TiTa2NbN4 (R3m)

The starting structure is that of NbN (Fm-3m), with 1/2 of the Nb replaced by Ta and 1/4 of the Nb replaced by Ti in one ordered arrangement.

Our DFT code relaxed the cell in r2SCAN, with our DFT code's soft PAW datasets, plane waves to 500 eV, Gaussian smearing of 0.1 eV. A copy was also relaxed with PBE (our DFT code) and the machine-learned potential PET-MAD-S 1.6.

Computing times, on virtual CPUs of a shared Intel Xeon (Granite Rapids) server
Method | k-points | One run
r2SCAN (our DFT code) | 15×15×15 | 2.3 min on 4 CPUs
r2SCAN (VASP) | 15×15×15 | not given
PBE (our DFT code) | 15×15×15 | 5.9 min on 1 CPU
r2SCAN+SOC (our DFT code) | 15×15×15 | 9.7 min on 4 CPUs
PET-MAD-S 1.6 | n/a | under 1 s on 1 CPU
One run is the wall time to compute the 8-atom cell from scratch, at fixed geometry with those k-points, plus any analysis of its bands, orbitals and charges, which differs between methods.

A machine-learned potential finds that this structure, once disturbed, distorts and gains at least 47 meV per atom. The density of states is a broadened average over interpolated bands, and can be 20% or more from the value at the Fermi level itself. The k-mesh alone can make changes of about 3% in the density of states, so its trend here is hardly resolved.

Trigonal, R3m (No. 160, hexagonal axes), with a = 3.076 Å, c = 30.417 Å
N 3a (0, 0, 0.0014), 3a (0, 0, 0.7466), 3a (0, 0, 0.5014), 3a (0, 0, 0.2506)
Ti 3a (0, 0, 0.3756)
Nb 3a (0, 0, 0.1228)
Ta 3a (0, 0, 0.8756), 3a (0, 0, 0.6261)

At 0 K, PET-MAD-S 1.6 finds it unstable, with imaginary vibration in a supercell of 32 atoms (down to 226i cm⁻¹).

Formation energy (eV/atom): r2SCAN gives −1.262, PBE gives −1.096, PET-MAD-S 1.6 gives −1.299
Volume per atom (Å³): r2SCAN gives 10.39, PBE gives 10.51, PET-MAD-S 1.6 gives 10.49
Bulk modulus (GPa): PET-MAD-S 1.6 gives 239
Density of states at E_F (states/eV per atom): r2SCAN gives 0.42, PBE gives 0.44

It has no band gap in r2SCAN, and the states at the Fermi level are mainly Ta d, Ti d and Nb d.